CaGaAlSe2TeS (P1)

CaGaAlSe2TeS was built from MgGaAlSe2Te2 (C2) by replacing 50% of the Te by S in an ordered pattern, then rearranging the S and Te atoms into a pattern of space group P1, then replacing Mg by Ca.

The geometry is from PBEsol (VASP, 450 eV cutoff). Single-point runs followed with G0W0@r2SCAN (VASP).

Computing times, on virtual CPUs of a shared Intel Xeon server
Method | k-points | One run
PBEsol (VASP) | 3×3×2 | 5.1 min on 2 CPUs
r2SCAN (VASP) | 3×3×2 | 9.4 min on 4 CPUs
TPSSh (VASP) | 2×2×1 | 4.4 min on 8 CPUs
HSE06 (VASP) | 2×2×1 | 4.4 min on 8 CPUs
G0W0@r2SCAN (VASP) | 2×2×1 | 19 min on 16 CPUs
evGW@r2SCAN (VASP) | 2×1×1 | 21 min on 16 CPUs
One run is the wall time to compute the 21-atom cell from scratch, at fixed geometry with those k-points, plus any analysis of its bands, orbitals and charges, which differs between methods.

The cell's proportions changed by 49% as it relaxed. The G0W0@r2SCAN k-mesh misses a band edge, which was reached by a step of 0.68 eV along the PBEsol bands. Spin-orbit coupling is left out of the properties listed below, though the crystal holds Te. The formation energy's elemental references include the S8 molecule.

The crystal is triclinic (P1). Its primitive cell in extended XYZ format, in Å:
21
Lattice="-4.5926 -4.1587 0.0751 -0.2023 0.0602 -9.5099 9.2084 -4.1627 -4.7445" pbc="T T T"
Ca -0.184 -0.22 -9.244
Ca 4.455 -4.128 -9.392
Ca -0.083 -4.224 -4.838
Al -2.422 -2.142 -7.006
Al 2.286 -6.251 -7.112
Al 2.304 -2.245 -2.362
Ga -0.042 -4.212 -9.279
Ga -0.163 -0.092 -4.818
Ga 4.53 -4.213 -4.954
Se -2.754 -2.942 -4.785
Se 6.601 -2.994 -4.993
Se 1.861 -2.749 -9.504
Se -2.11 -2.977 -9.223
Se 2.512 -7.01 -9.377
Se 2.558 -2.84 -4.702
S 0.172 -5.437 -7.363
S -0.313 -1.374 -6.707
S 4.345 -5.358 -6.902
Te -0.177 -1.494 -2.652
Te 4.32 -5.555 -12.254
Te -0.017 -5.575 -11.49

Band gap (eV): PBEsol gives 2.05, G0W0@r2SCAN gives 3.50
Formation energy (eV/atom): PBEsol gives −0.987
Volume per atom (Å³): PBEsol gives 26.25

In PBEsol the gap is direct; the valence edge is mainly Te p and Se p. evGW@r2SCAN tends to overestimate gaps. The self-consistent evGW@r2SCAN in the program VASP gives a band gap of 3.86 eV.

At 0 K, the machine-learned potential PET-OMAD-S+D3(BJ) finds no imaginary vibration in a supercell of 42 atoms.